Relaxed structures: Na2HgSnS2Te2

A uniaxial stress strained Na2HgSnS2Te2 along [001]. Positive strain is tensile. Indices refer to the conventional cell of the ordered crystal (Fmm2). The atoms and the rest of the lattice relaxed, so that the only stress is the imposed one.

Na2HgSnS2Te2 (Fmm2), relaxed in HSE06 (VASP):
{"group": "Fmm2", "cell": {"a": 8.366, "b": 8.98, "c": 13.835}, "sites": [["Hg", "4a", 0, 0, 0.2238], ["Na", "8b", 0.25, 0.25, 0.0019], ["S", "8d", 0.2339, 0, 0.6142], ["Sn", "4a", 0, 0, 0.7172], ["Te", "8c", 0, 0.2417, 0.8372]]}

Na2HgSnS2Te2 (Fmm2), +0.5% uniaxial strain along [001], relaxed in HSE06 (VASP):
{"group": "Fmm2", "cell": {"a": 8.356, "b": 8.967, "c": 13.895}, "sites": [["Hg", "4a", 0, 0, 0.224], ["Na", "8b", 0.25, 0.25, 0.0018], ["S", "8d", 0.2341, 0, 0.6144], ["Sn", "4a", 0, 0, 0.7172], ["Te", "8c", 0, 0.2415, 0.8371]]}

Na2HgSnS2Te2 (Fmm2), +0.5% uniaxial strain along [001], relaxed in PBEsol (VASP):
{"group": "Fmm2", "cell": {"a": 8.243, "b": 8.921, "c": 13.884}, "sites": [["Hg", "4a", 0, 0, 0.2202], ["Na", "8b", 0.25, 0.25, 0.0025], ["S", "8d", 0.2356, 0, 0.6137], ["Sn", "4a", 0, 0, 0.7197], ["Te", "8c", 0, 0.2453, 0.8376]]}

Na2HgSnS2Te2 (Fmm2), +0.5% uniaxial strain along [001], relaxed in r2SCAN (VASP):
{"group": "Fmm2", "cell": {"a": 8.381, "b": 8.98, "c": 13.793}, "sites": [["Hg", "4a", 0, 0, 0.2241], ["Na", "8b", 0.25, 0.25, 0.0023], ["S", "8d", 0.2338, 0, 0.6128], ["Sn", "4a", 0, 0, 0.7169], ["Te", "8c", 0, 0.2417, 0.8383]]}

Na2HgSnS2Te2 (Fmm2), +1% uniaxial strain along [001], relaxed in HSE06 (VASP):
{"group": "Fmm2", "cell": {"a": 8.344, "b": 8.951, "c": 13.965}, "sites": [["Hg", "4a", 0, 0, 0.224], ["Na", "8b", 0.25, 0.25, 0.0017], ["S", "8d", 0.2341, 0, 0.6147], ["Sn", "4a", 0, 0, 0.7172], ["Te", "8c", 0, 0.2415, 0.8369]]}

Na2HgSnS2Te2 (Fmm2), +1% uniaxial strain along [001], relaxed in PBEsol (VASP):
{"group": "Fmm2", "cell": {"a": 8.232, "b": 8.903, "c": 13.953}, "sites": [["Hg", "4a", 0, 0, 0.2203], ["Na", "8b", 0.25, 0.25, 0.0023], ["S", "8d", 0.2356, 0, 0.614], ["Sn", "4a", 0, 0, 0.7197], ["Te", "8c", 0, 0.2453, 0.8375]]}

Na2HgSnS2Te2 (Fmm2), +1% uniaxial strain along [001], relaxed in r2SCAN (VASP):
{"group": "Fmm2", "cell": {"a": 8.367, "b": 8.96, "c": 13.861}, "sites": [["Hg", "4a", 0, 0, 0.224], ["Na", "8b", 0.25, 0.25, 0.002], ["S", "8d", 0.2339, 0, 0.6131], ["Sn", "4a", 0, 0, 0.717], ["Te", "8c", 0, 0.2417, 0.8382]]}

Na2HgSnS2Te2 (Fmm2), +1.5% uniaxial strain along [001], relaxed in HSE06 (VASP):
{"group": "Fmm2", "cell": {"a": 8.332, "b": 8.935, "c": 14.034}, "sites": [["Hg", "4a", 0, 0, 0.2241], ["Na", "8b", 0.25, 0.25, 0.0015], ["S", "8d", 0.2343, 0, 0.6149], ["Sn", "4a", 0, 0, 0.7172], ["Te", "8c", 0, 0.2414, 0.8368]]}

Na2HgSnS2Te2 (Fmm2), +1.5% uniaxial strain along [001], relaxed in PBEsol (VASP):
{"group": "Fmm2", "cell": {"a": 8.221, "b": 8.885, "c": 14.022}, "sites": [["Hg", "4a", 0, 0, 0.2203], ["Na", "8b", 0.25, 0.25, 0.0022], ["S", "8d", 0.2357, 0, 0.6143], ["Sn", "4a", 0, 0, 0.7197], ["Te", "8c", 0, 0.2453, 0.8374]]}

Na2HgSnS2Te2 (Fmm2), +1.5% uniaxial strain along [001], relaxed in r2SCAN (VASP):
{"group": "Fmm2", "cell": {"a": 8.355, "b": 8.943, "c": 13.93}, "sites": [["Hg", "4a", 0, 0, 0.2239], ["Na", "8b", 0.25, 0.25, 0.0019], ["S", "8d", 0.2339, 0, 0.6134], ["Sn", "4a", 0, 0, 0.7171], ["Te", "8c", 0, 0.2417, 0.8381]]}

Na2HgSnS2Te2 (Fmm2), +1.5% uniaxial strain along [001], other dimensions held, relaxed in HSE06 (VASP):
{"group": "Fmm2", "cell": {"a": 8.369, "b": 8.984, "c": 14.034}, "sites": [["Hg", "4a", 0, 0, 0.2247], ["Na", "8b", 0.25, 0.25, 0.0017], ["S", "8d", 0.234, 0, 0.6151], ["Sn", "4a", 0, 0, 0.7169], ["Te", "8c", 0, 0.241, 0.8363]]}

Na2HgSnS2Te2 (Fmm2), +1.5% uniaxial strain along [001], other dimensions held, relaxed in PBEsol (VASP):
{"group": "Fmm2", "cell": {"a": 8.255, "b": 8.94, "c": 14.022}, "sites": [["Hg", "4a", 0, 0, 0.2209], ["Na", "8b", 0.25, 0.25, 0.0025], ["S", "8d", 0.2357, 0, 0.6144], ["Sn", "4a", 0, 0, 0.7194], ["Te", "8c", 0, 0.2448, 0.8369]]}

Na2HgSnS2Te2 (Fmm2), +1.5% uniaxial strain along [001], other dimensions held, relaxed in r2SCAN (VASP):
{"group": "Fmm2", "cell": {"a": 8.393, "b": 8.999, "c": 13.93}, "sites": [["Hg", "4a", 0, 0, 0.2246], ["Na", "8b", 0.25, 0.25, 0.0021], ["S", "8d", 0.2337, 0, 0.6135], ["Sn", "4a", 0, 0, 0.7167], ["Te", "8c", 0, 0.2412, 0.8376]]}
